Crystal record: Co5CdO8 (F-43m)

The starting structure is that of Fe5ZnO8 (F-43m), with Fe replaced by Co, and Zn replaced by Cd.

Method
VASP relaxed the atoms and the lattice in PBE+U, with PBE PAW potentials (O, Co, Cd), a 520 eV cutoff, Gaussian smearing of 0.05 eV, U = 3.32 eV on Co d and 5×5×5 k-points along the computed cell's own vectors. r2SCAN was run once at that geometry, with no U, from the same starting spins. The spins are collinear and spin–orbit coupling is left out, so no moment has an orbital part. An atom's moment is the part within a sphere round it, so the atoms' moments needn't add up to the cell's. In a test, such moments on V to Ni lay typically 0.2 to 0.4 μB from measured ordered moments. In a test, a search of spin orders like the one below ended with antiparallel spins for three in four known antiferromagnets, and with parallel ones for seven in eight ferromagnets.

Computing times, on virtual CPUs of a shared Intel Xeon server
Method | k-points | Work | Runs | Total CPU time
PBE+U (VASP) | 5×5×5 | 1 cell of 14 atoms, relaxed | 20 | 8.3 h
r2SCAN (VASP) | 5×5×5 | 1 cell of 14 atoms, fixed geometry | 1 | 7.2 min
A total includes any relaxation, mostly from another method's geometry, and further runs for band edges, spin states, other properties or references, whose cells and meshes can differ.

The PBE+U formation energy is against the pure elements, each relaxed by the same method but with no U on Co. It includes the fitted corrections of Wang et al. (2021) that the Materials Project uses: −0.687 eV for each O and −1.638 eV for each Co. In a test on known compounds, such values lay typically 0.05 eV per atom from measured enthalpies, and over 0.18 in one case of ten. It doesn't show whether the crystal is stable against other compounds.

Results
Net spin moment of the 14-atom cell: PBE+U gives 3.00 μB, r2SCAN gives 3.00 μB
Formation energy: PBE+U gives −1.355 eV/atom
Volume: PBE+U gives 10.21 Å³ per atom

In PBE+U the state given has parallel spins, and a gap at the computed k-points. Its spins started with sizes of 0.6 μB on Co. The crystal was first relaxed from a start with parallel spins, and two other patterns of signs were then tried at that geometry. The first state is the one given. The nearest other had antiparallel spins that cancel, and lay within 1 meV per atom of Co of it, above or below. So small a difference leaves the true order open. The relaxation kept the symmetry of the atoms and their starting spins. Any distortions of under 0.02 Å were then averaged out.

Structure
The crystal is cubic (F-43m). Its 14-atom cell in extended XYZ format, in Å:
14
Lattice="0 4.1495 4.1495 4.1495 0 4.1495 4.1495 4.1495 0" pbc="T T T"
O 7.381 5.068 5.068
O 7.381 7.381 7.381
O 5.068 7.381 5.068
O 5.068 5.068 7.381
O 5.361 5.361 2.938
O 5.361 2.938 5.361
O 2.938 2.938 2.938
O 2.938 5.361 5.361
Co 6.224 6.224 6.224
Co 3.11 3.11 1.039
Co 1.039 1.039 1.039
Co 3.11 1.039 3.11
Co 1.039 3.11 3.11
Cd 4.149 4.149 4.149

Spin moments in μB, in the same order of atoms:
PBE+U: 0.03 0.03 0.03 0.03 0.00 0.00 0.00 0.00 2.67 0.03 0.03 0.03 0.03 0.00
r2SCAN: 0.05 0.05 0.05 0.05 0.00 0.00 0.00 0.00 2.59 0.03 0.03 0.03 0.03 0.00